Relaxed structures: In5AlP2As4

One point defect at a time was put into In5AlP2As4: As-on-P antisite (next to 2 Al and 2 In); Al-on-In antisite (site 3 of 5); In vacancy (site 4 of 5). The perfect cell has 24 atoms. Its lattice was held, and the atoms relaxed.

A neutral As-on-P antisite (next to 2 Al and 2 In) in In5AlP2As4 (Pm), 24-atom cell, relaxed in PBE (VASP):
24
Lattice="0 8.5132 0 -7.3966 4.2566 0.0006 -0.0008 -4.2566 10.455" pbc="T T T"
In -0.076 0 2.496
In -0.067 4.257 2.549
In -3.628 2.124 2.664
In -3.628 6.389 2.664
As -6.177 6.375 3.425
As -6.177 10.652 3.425
P -2.438 0 3.536
P -2.449 4.257 3.524
In -2.432 0 6.122
In -6.198 2.137 6.081
In -2.442 4.257 6.092
In -6.198 6.377 6.081
As -4.923 4.257 6.97
As -4.934 8.513 6.96
As -1.234 -2.14 7.113
As -1.234 2.14 7.113
Al -1.218 -2.184 9.596
In -4.974 0 9.614
Al -1.218 2.184 9.596
In -4.936 4.257 9.621
As -0.13 0 10.338
P -0.121 4.257 10.344
As -3.573 -2.126 10.454
As -3.573 2.126 10.454

A neutral Al-on-In antisite (site 3 of 5) in In5AlP2As4 (Pm), 24-atom cell, relaxed in PBE (VASP):
24
Lattice="0 8.5132 0 -7.3966 4.2566 0.0006 -0.0008 -4.2566 10.455" pbc="T T T"
P -0.131 8.513 0.041
Al -0.086 0 2.497
In -0.067 4.257 2.509
In -3.628 2.13 2.661
In -3.628 6.383 2.661
As -6.239 2.23 3.348
As -6.239 6.283 3.348
P -2.325 0 3.482
P -2.438 4.257 3.546
In -6.205 2.143 6.027
In -6.205 6.37 6.027
In -2.404 0 6.11
In -2.426 4.257 6.135
As -4.938 8.513 6.923
As -4.934 4.257 6.96
As -1.21 -2.135 7.153
As -1.21 2.135 7.153
In -5.005 0 9.619
In -4.987 4.257 9.622
Al -1.188 -2.136 9.655
Al -1.188 2.136 9.655
As -3.583 -2.124 10.444
P -0.129 0 10.358
As -3.583 2.124 10.444

A neutral In vacancy (site 4 of 5) in In5AlP2As4 (Pm), 24-atom cell, relaxed in PBE (VASP):
23
Lattice="0 8.5132 0 -7.3966 4.2566 0.0006 -0.0008 -4.2566 10.455" pbc="T T T"
In -0.152 0 2.494
In -0.08 4.257 2.507
In -3.612 2.077 2.706
In -3.612 6.436 2.706
As -6.186 6.369 3.442
As -6.186 10.658 3.442
P -2.454 4.257 3.545
P -2.442 0 3.664
In -6.24 2.062 6.138
In -6.24 6.451 6.138
In -2.375 4.257 6.16
As -4.639 0 6.872
As -4.939 4.257 6.943
As -1.362 -1.922 7.058
As -1.362 1.922 7.058
In -4.964 0 9.547
Al -1.187 -2.121 9.559
Al -1.187 2.121 9.559
In -4.974 4.257 9.615
P -0.119 0 10.347
P -0.111 4.257 10.306
As -3.564 -2.125 10.453
As -3.564 2.125 10.453
